Computed properties of NbVMo2Se6Te2 (Imm2)

NbVMo2Se6Te2 was modelled from NbMoSe3Te (Imm2; itself made from MoSe2 by substitution) by replacing 50% of the Nb by V in an ordered pattern.

Method
r2SCAN+D3(BJ): meta-GGA DFT (VASP), gave the structure
rev-vdW-DF2: plane-wave DFT (VASP), relaxed for itself
TASK: meta-GGA DFT (VASP), at the r2SCAN+D3(BJ) geometry

Computing times, on virtual CPUs of a shared Intel Xeon server
Method | k-points | One run
r2SCAN+D3(BJ) (VASP) | 9×9×9 | not given
rev-vdW-DF2 (VASP) | 9×9×9 | not given
TASK (VASP) | 9×9×9 | not given
HSE06+D3(BJ) (VASP) | 5×5×5 | not given
PBEsol+DMFT (w2dynamics) | 10×10×10 | 35 min on 16 CPUs
One run is the wall time to compute the 12-atom cell from scratch, at fixed geometry with those k-points, plus any analysis of its bands, orbitals and charges, which differs between methods. DMFT's k-points and times are for primitive cells, which can have fewer atoms, and one run covers its bands and all the iterations of its loop.

r2SCAN+D3(BJ) tends to overstate a metal's moments. TASK is a meta-GGA for band gaps, whose exchange depends strongly on the kinetic energy density, with LDA correlation. The density of states is a broadened average over interpolated bands, and can be 20% or more from the value at the Fermi level itself. The spins were started parallel, and another order may lie lower.

Properties
Method | Formation energy (eV/atom) | Spin moment per atom (μB) | Volume per atom (Å³) | Density of states within 0.4 eV of E_F (states/eV per atom)
r2SCAN+D3(BJ) | −0.716 | 0.16 | 22.36 | 0.29
rev-vdW-DF2 | −0.621 | 0.11 | 22.03 | 0.46
TASK | n/a | 0.17 | n/a | 0.23

It has no band gap in r2SCAN+D3(BJ). Dynamical mean-field theory (PBEsol+DMFT in w2dynamics; U = 3.2 eV and J = 0.53 eV on Mo d; U = 3 eV and J = 0.48 eV on Nb d; U = 4.9 eV and J = 0.64 eV on V d; a static U of 3 eV on Se p and 2 eV on Te p) describes the paramagnet at 600 K. Such results depend on U and J, and some true Mott insulators stay metals. The paramagnet is a metal whose quasiparticles are damped, so its mass enhancement is rough. It has a mass enhancement of 1.6 and unscreened d moments of up to 0.9 μB.

Stability
Its r2SCAN+D3(BJ) energy of mixing from NbMoSe3Te and VMoSe3Te in the Imm2 structure is −3 meV/atom.

Structure
The crystal is orthorhombic (Imm2). Its primitive cell in POSCAR format:
NbVMo2Se6Te2
1.0
-3.4157 0 0
0 0 -5.8971
1.7078 -13.324 -2.9485
Se V Nb Mo Te
6 1 1 2 2
Direct
0.81 0.5187 0.62
0.0601 0.6184 0.1202
0.9399 0.7386 0.8798
0.5621 0.1037 0.1241
0.19 0.1387 0.38
0.4379 0.2278 0.8759
0.5 0.8395 0
0 0.3386 0
0.2502 0.4109 0.5003
0.7498 0.9113 0.4997
0.6801 0.6467 0.3602
0.3199 0.0069 0.6398